Crystal record: Au3Ag3Sn2 (Amm2)

The starting structure is that of Au3Sn (P6_3/mmc), with half of the Au replaced by Ag in one ordered arrangement.

Method
Our DFT code relaxed the cell in PBE, with our DFT code's soft PAW datasets, plane waves to 420 eV, Gaussian smearing of 0.1 eV. A copy was also relaxed with the machine-learned potential MACE-MPA-0.

Computing times, on virtual CPUs of a shared Intel Xeon (Granite Rapids) server
Method | k-points | One run
PBE (our DFT code) | 7×7×7 | 3.7 min on 1 CPU
r2SCAN (VASP) | 7×7×7 | not given
MACE-MPA-0 | n/a | under 1 s on 1 CPU
One run is the wall time to compute the 8-atom cell from scratch, at fixed geometry with those k-points, plus any analysis of its bands, orbitals and charges, which differs between methods.

The density of states is a broadened average over interpolated bands, and can be 20% or more from the value at the Fermi level itself.

Structure
The crystal is orthorhombic (Amm2). Its primitive cell in POSCAR format:
Au3Ag3Sn2
1.0
-5.0893 0 0
0 -2.9922 5.1419
0 2.9922 5.1419
Ag Sn Au
3 2 3
Direct
0.5 0.162 0.6773
0.5 0.6773 0.162
0 0.8368 0.8368
0 0.3282 0.3282
0.5 0.6656 0.6656
0.5 0.1712 0.1712
0 0.8297 0.3291
0 0.3291 0.8297

Properties
Method | Formation energy (eV/atom) | Volume per atom (Å³) | Bulk modulus (GPa) | Density of states at E_F (states/eV per atom)
PBE | −0.052 | 19.58 | n/a | 0.31
MACE-MPA-0 | −0.059 | 19.59 | 76 | n/a

It has no band gap in PBE. With 9×9×9 k-points in place of 7×7×7, PBE gives a density of states at E_F of 0.35 states/eV per atom. Local-orbital LDA in the program SIESTA disagrees on the volume per atom, giving 17.77 Å³.

Stability
At 0 K, MACE-MPA-0 finds no imaginary vibration in a supercell of 64 atoms.